Relaxed structures: HfV2WN2

The amount of P in HfV2WN2 was varied, by putting it in place of one N atom (next to 4 Hf, 1 V and 1 W) in cells of 24 and 12 atoms. In each cell the atoms and the lattice relaxed.

P substituting for N (next to 4 Hf, 1 V and 1 W) in HfV2WN2 (P4mm), 12.5% P, relaxed in r2SCAN (VASP):
{"group": "I4mm", "cell": {"a": 6.294, "c": 14.851}, "sites": [["Hf", "8c", 0.2368, 0.2368, 0.6656], ["N", "2a", 0, 0, 0.687], ["N", "4b", 0, 0.5, 0.1802], ["N", "8c", 0.2459, 0.2459, 0.8215], ["P", "2a", 0, 0, 0.184], ["V", "2a", 0, 0, 0.0299], ["V", "2a", 0, 0, 0.5373], ["V", "4b", 0, 0.5, 0.0371], ["V", "8c", 0.2488, 0.2488, 0.455], ["W", "2a", 0, 0, 0.3434], ["W", "2a", 0, 0, 0.8421], ["W", "4b", 0, 0.5, 0.3365]]}

P substituting for N (next to 4 Hf, 1 V and 1 W) in HfV2WN2 (P4mm), 12.5% P, relaxed in PBEsol (VASP):
{"group": "I4mm", "cell": {"a": 6.269, "c": 14.693}, "sites": [["Hf", "8c", 0.2368, 0.2368, 0.667], ["N", "2a", 0, 0, 0.6863], ["N", "4b", 0, 0.5, 0.1797], ["N", "8c", 0.2475, 0.2475, 0.8221], ["P", "2a", 0, 0, 0.1831], ["V", "2a", 0, 0, 0.0293], ["V", "2a", 0, 0, 0.5375], ["V", "4b", 0, 0.5, 0.0375], ["V", "8c", 0.2492, 0.2492, 0.4555], ["W", "2a", 0, 0, 0.3431], ["W", "2a", 0, 0, 0.8397], ["W", "4b", 0, 0.5, 0.3341]]}

P substituting for N (next to 4 Hf, 1 V and 1 W) in HfV2WN2 (P4mm), 25% P, relaxed in r2SCAN (VASP):
12
Lattice="-3.2662 3.2662 0 -3.2662 -3.2662 0 3.2662 0 7.271" pbc="T T T"
V 0 0 0.322
V -3.266 0 0.532
Hf -1.633 -1.633 2.557
N -3.266 0 2.577
P 0 0 2.551
Hf -1.633 1.633 2.557
N -1.633 -1.633 4.729
N -1.633 1.633 4.729
W -3.266 0 4.86
W 0 0 4.949
V -1.633 -1.633 6.632
V -1.633 1.633 6.632

P substituting for N (next to 4 Hf, 1 V and 1 W) in HfV2WN2 (P4mm), 25% P, relaxed in PBEsol (VASP):
12
Lattice="-3.24 3.24 0 -3.24 -3.24 0 3.24 0 7.2581" pbc="T T T"
V 0 0 0.309
V -3.24 0 0.548
P 0 0 2.507
Hf -1.62 -1.62 2.59
N -3.24 0 2.57
Hf -1.62 1.62 2.59
N -1.62 -1.62 4.734
N -1.62 1.62 4.734
W -3.24 0 4.815
W 0 0 4.909
V -1.62 -1.62 6.621
V -1.62 1.62 6.621
